Computed properties of Pb3SiS8 (R-3m)

Pb3SiS8 was built from Sn3SiS8 (R-3m; itself made from SnS2 by substitution) by replacing Sn by Pb.

VASP relaxed the cell in LDA, with PBE PAW potentials (Si, S, Pb_d), a 500 eV cutoff, Gaussian smearing of 0.1 eV. A copy was also relaxed with the machine-learned potential PET-OMAD-S.

Computing times, on virtual CPUs of a shared server
Method | k-points | One run
LDA (VASP) | 5×5×5 | 4 min on 1 CPU
r2SCAN (VASP) | 5×5×5 | 6.6 min on 2 CPUs
PET-OMAD-S | n/a | under 1 s on 1 CPU
One run is the wall time to compute the 12-atom cell from scratch, at fixed geometry with those k-points, plus any analysis of its bands, orbitals and charges, which differs between methods.

The density of states is a broadened average over interpolated bands, and can be 20% or more from the value at the Fermi level itself. The formation energy's elemental references include the S8 molecule.

The crystal is trigonal (R-3m). Its primitive cell in POSCAR format:
Pb3SiS8
1.0
3.7933 2.1901 5.5956
-3.7933 2.1901 5.5956
0 -4.3801 5.5956
Si S Pb
1 8 3
Direct
0.5 0.5 0.5
0.7575 0.7575 0.7575
0.7211 0.2645 0.7211
0.7211 0.7211 0.2645
0.2645 0.7211 0.7211
0.2425 0.2425 0.2425
0.2789 0.7355 0.2789
0.2789 0.2789 0.7355
0.7355 0.2789 0.2789
0.5 0 0.5
0.5 0.5 0
0 0.5 0.5

Method | Formation energy (eV/atom) | Volume per atom (Å³) | Bulk modulus (GPa) | Density of states within 0.4 eV of E_F (states/eV per atom)
LDA | −0.226 | 23.24 | n/a | 0.32
PET-OMAD-S | −0.145 | 23.28 | 33 | n/a

It has no band gap in LDA, and the states at the Fermi level are mainly S p.

At 0 K, PET-OMAD-S finds no imaginary vibration at the zone centre.